Crystal record: Sc4Li2AlGa3 (Amm2)

This crystal was built from Sc2AgGa2 (P4/mbm) by replacing Ag by Li, then replacing 25% of the Ga by Al in an ordered pattern.

r2SCAN: meta-GGA DFT (our DFT code), gave the structure
HSE06: hybrid DFT (our DFT code), relaxed for itself
PBEsol: plane-wave DFT (our DFT code), relaxed for itself
PET-OMAD-S: machine-learned potential, relaxed for itself

Computing times, on virtual CPUs of a shared AMD EPYC server
Method | k-points | One run
r2SCAN (our DFT code) | 4×4×7 | 47 s on 1 CPU
r2SCAN (GPAW) | 4×4×7 | not given
PBEsol (our DFT code) | 4×4×7 | 26 s on 1 CPU
r2SCAN+rVV10 (our DFT code) | 4×4×7 | 50 s on 4 CPUs
HSE06 (our DFT code) | 4×4×7 | 60 s on 4 CPUs
HSE12s (our DFT code) | 4×4×7 | 68 s on 4 CPUs
PET-OMAD-S | n/a | under 1 s on 1 CPU
One run is the wall time to compute the 10-atom cell from scratch, at fixed geometry with those k-points, plus any analysis of its bands, orbitals and charges, which differs between methods.

HSE06 tends to make a metal's bands too wide and its moments too large, so a GGA is often nearer to measurement. The density of states is a broadened average over interpolated bands, and can be 20% or more from the value at the Fermi level itself. The k-mesh alone can make changes of about 3% in the density of states, so its trend here is hardly resolved.

data_Sc4Li2AlGa3
_symmetry_space_group_name_H-M 'Amm2'
_symmetry_Int_Tables_number 38
_cell_length_a 4.132
_cell_length_b 9.689
_cell_length_c 9.728
_cell_angle_alpha 90
_cell_angle_beta 90
_cell_angle_gamma 90
loop_
_atom_site_label
_atom_site_fract_x
_atom_site_fract_y
_atom_site_fract_z
Sc1 0 0 0.6601
Sc2 0 0 0.3338
Sc3 0 0.1674 0.0037
Al1 0.5 0 0.866
Ga1 0.5 0 0.1348
Ga2 0.5 0.364 0
Li1 0.5 0.2478 0.249

Property | Method and value
Formation energy (eV/atom) | r2SCAN gives −0.448, HSE06 gives −0.442, PBEsol gives −0.414, PET-OMAD-S gives −0.409
Volume per atom (Å³) | r2SCAN gives 19.47, HSE06 gives 19.55, PBEsol gives 18.96, PET-OMAD-S gives 19.01
Bulk modulus (GPa) | PBEsol gives 65, PET-OMAD-S gives 61
Density of states within 0.4 eV of E_F (states/eV per atom) | r2SCAN gives 0.69, HSE06 gives 0.56, PBEsol gives 0.74

It has no band gap in r2SCAN, and the states at the Fermi level are mainly Sc d. It has none in HSE06 or HSE12s either. GAM in the program VASP disagrees on the formation energy, giving −0.229 eV/atom.

At 0 K, PBEsol finds no imaginary vibration at the zone centre.